Relaxed structures: Ni2CuAl2

In Ni2CuAl2, every Ni atom was replaced by Co, Rh or Pt. Each began in the structure of Ni2CuAl2, and the atoms and the lattice relaxed within its symmetry.

Ni2CuAl2 (P3m1), relaxed in PBE (CP2K):
{"group": "P3m1", "cell": {"a": 3.989, "c": 4.889}, "sites": [["Al", "1a", 0, 0, 0.9576], ["Al", "1c", "2/3", "1/3", 0.3779], ["Cu", "1b", "1/3", "2/3", 0.6427], ["Ni", "1b", "1/3", "2/3", 0.1446], ["Ni", "1c", "2/3", "1/3", 0.8772]]}

Co2CuAl2 (P3m1), relaxed in PBE (CP2K):
{"group": "P3m1", "cell": {"a": 3.977, "c": 4.859}, "sites": [["Al", "1a", 0, 0, 0.9611], ["Al", "1c", "2/3", "1/3", 0.3791], ["Co", "1b", "1/3", "2/3", 0.14], ["Co", "1c", "2/3", "1/3", 0.8795], ["Cu", "1b", "1/3", "2/3", 0.6403]]}

Rh2CuAl2 (P3m1), relaxed in PBE (CP2K):
{"group": "P3m1", "cell": {"a": 4.146, "c": 5.15}, "sites": [["Al", "1a", 0, 0, 0.9773], ["Al", "1c", "2/3", "1/3", 0.3672], ["Cu", "1b", "1/3", "2/3", 0.6464], ["Rh", "1b", "1/3", "2/3", 0.1585], ["Rh", "1c", "2/3", "1/3", 0.8506]]}

Pt2CuAl2 (P3m1), relaxed in r2SCAN (GPAW):
{"group": "P3m1", "cell": {"a": 4.18, "c": 5.199}, "sites": [["Al", "1a", 0, 0, 0.9684], ["Al", "1c", "2/3", "1/3", 0.373], ["Cu", "1b", "1/3", "2/3", 0.6448], ["Pt", "1b", "1/3", "2/3", 0.1628], ["Pt", "1c", "2/3", "1/3", 0.851]]}

Pt2CuAl2 (P3m1), relaxed in PBE (CP2K):
{"group": "P3m1", "cell": {"a": 4.21, "c": 5.237}, "sites": [["Al", "1a", 0, 0, 0.9644], ["Al", "1c", "2/3", "1/3", 0.3755], ["Cu", "1b", "1/3", "2/3", 0.6436], ["Pt", "1b", "1/3", "2/3", 0.1616], ["Pt", "1c", "2/3", "1/3", 0.8549]]}

Pt2CuAl2 (P3m1), held on the lattice of Ni2CuAl2, relaxed in PBEsol (VASP):
{"group": "P3m1", "cell": {"a": 3.944, "c": 4.825}, "sites": [["Al", "1a", 0, 0, 0.9665], ["Al", "1c", "2/3", "1/3", 0.3722], ["Cu", "1b", "1/3", "2/3", 0.6465], ["Pt", "1b", "1/3", "2/3", 0.1639], ["Pt", "1c", "2/3", "1/3", 0.8509]]}

Pt2CuAl2 (P3m1), held on the lattice of Ni2CuAl2, relaxed in PBE (CP2K):
{"group": "P3m1", "cell": {"a": 3.989, "c": 4.889}, "sites": [["Al", "1a", 0, 0, 0.9663], ["Al", "1c", "2/3", "1/3", 0.3727], ["Cu", "1b", "1/3", "2/3", 0.6458], ["Pt", "1b", "1/3", "2/3", 0.1635], ["Pt", "1c", "2/3", "1/3", 0.8516]]}
